Relaxed structures: Mg2Ir2Ga3

Biaxial strain was applied to Mg2Ir2Ga3 in the (001) plane. Positive strain is tensile. Indices refer to the conventional cell of the ordered crystal (C2/m). The atoms and the rest of the lattice relaxed, so that the only stress is the imposed one.

Mg2Ir2Ga3 (C2/m), relaxed in PBEsol (VASP):
{"group": "C2/m", "cell": {"a": 9.491, "b": 3.864, "c": 6.853, "beta": 111.27}, "sites": [["Ga", "2a", 0, 0, 0], ["Ga", "4i", 0.1349, 0, 0.4578], ["Ir", "4i", 0.135, 0.5, 0.207], ["Mg", "4i", 0.1552, 0.5, 0.8021]]}

Mg2Ir2Ga3 (C2/m), -2.4% biaxial strain in the (001) plane, relaxed in r2SCAN (VASP):
{"group": "C2/m", "cell": {"a": 9.263, "b": 3.781, "c": 7.047, "beta": 110.83}, "sites": [["Ga", "2a", 0, 0, 0], ["Ga", "4i", 0.1333, 0, 0.4592], ["Ir", "4i", 0.1361, 0.5, 0.2092], ["Mg", "4i", 0.1552, 0.5, 0.8051]]}

Mg2Ir2Ga3 (C2/m), -2.4% biaxial strain in the (001) plane, relaxed in PBEsol (VASP):
{"group": "C2/m", "cell": {"a": 9.263, "b": 3.771, "c": 7.029, "beta": 111.02}, "sites": [["Ga", "2a", 0, 0, 0], ["Ga", "4i", 0.132, 0, 0.4581], ["Ir", "4i", 0.1371, 0.5, 0.21], ["Mg", "4i", 0.1539, 0.5, 0.8034]]}

Mg2Ir2Ga3 (C2/m), -1.2% biaxial strain in the (001) plane, relaxed in r2SCAN (VASP):
{"group": "C2/m", "cell": {"a": 9.378, "b": 3.828, "c": 6.957, "beta": 110.94}, "sites": [["Ga", "2a", 0, 0, 0], ["Ga", "4i", 0.1349, 0, 0.4587], ["Ir", "4i", 0.1353, 0.5, 0.2074], ["Mg", "4i", 0.1556, 0.5, 0.8043]]}

Mg2Ir2Ga3 (C2/m), -1.2% biaxial strain in the (001) plane, relaxed in PBEsol (VASP):
{"group": "C2/m", "cell": {"a": 9.377, "b": 3.818, "c": 6.934, "beta": 111.06}, "sites": [["Ga", "2a", 0, 0, 0], ["Ga", "4i", 0.1335, 0, 0.4583], ["Ir", "4i", 0.136, 0.5, 0.2082], ["Mg", "4i", 0.1545, 0.5, 0.8027]]}

Mg2Ir2Ga3 (C2/m), +1.2% biaxial strain in the (001) plane, relaxed in r2SCAN (VASP):
{"group": "C2/m", "cell": {"a": 9.606, "b": 3.921, "c": 6.812, "beta": 111.46}, "sites": [["Ga", "2a", 0, 0, 0], ["Ga", "4i", 0.1382, 0, 0.4576], ["Ir", "4i", 0.1335, 0.5, 0.2053], ["Mg", "4i", 0.1572, 0.5, 0.8039]]}

Mg2Ir2Ga3 (C2/m), +1.2% biaxial strain in the (001) plane, relaxed in PBEsol (VASP):
{"group": "C2/m", "cell": {"a": 9.605, "b": 3.911, "c": 6.783, "beta": 111.56}, "sites": [["Ga", "2a", 0, 0, 0], ["Ga", "4i", 0.1364, 0, 0.4572], ["Ir", "4i", 0.134, 0.5, 0.2062], ["Mg", "4i", 0.1561, 0.5, 0.8018]]}

Mg2Ir2Ga3 (C2/m), +2.4% biaxial strain in the (001) plane, relaxed in r2SCAN (VASP):
{"group": "C2/m", "cell": {"a": 9.72, "b": 3.967, "c": 6.747, "beta": 111.77}, "sites": [["Ga", "2a", 0, 0, 0], ["Ga", "4i", 0.14, 0, 0.4568], ["Ir", "4i", 0.1325, 0.5, 0.2046], ["Mg", "4i", 0.1581, 0.5, 0.8039]]}

Mg2Ir2Ga3 (C2/m), +2.4% biaxial strain in the (001) plane, relaxed in PBEsol (VASP):
{"group": "C2/m", "cell": {"a": 9.719, "b": 3.957, "c": 6.716, "beta": 111.85}, "sites": [["Ga", "2a", 0, 0, 0], ["Ga", "4i", 0.1378, 0, 0.4568], ["Ir", "4i", 0.1329, 0.5, 0.2056], ["Mg", "4i", 0.1571, 0.5, 0.8016]]}

Mg2Ir2Ga3 (C2/m), +2.4% biaxial strain in the (001) plane, other dimensions held, relaxed in r2SCAN (VASP):
{"group": "C2/m", "cell": {"a": 9.719, "b": 3.967, "c": 6.899, "beta": 111.59}, "sites": [["Ga", "2a", 0, 0, 0], ["Ga", "4i", 0.1433, 0, 0.4558], ["Ir", "4i", 0.1319, 0.5, 0.2044], ["Mg", "4i", 0.159, 0.5, 0.8077]]}

Mg2Ir2Ga3 (C2/m), +2.4% biaxial strain in the (001) plane, other dimensions held, relaxed in PBEsol (VASP):
{"group": "C2/m", "cell": {"a": 9.719, "b": 3.957, "c": 6.875, "beta": 111.74}, "sites": [["Ga", "2a", 0, 0, 0], ["Ga", "4i", 0.141, 0, 0.4556], ["Ir", "4i", 0.1324, 0.5, 0.2052], ["Mg", "4i", 0.1577, 0.5, 0.805]]}
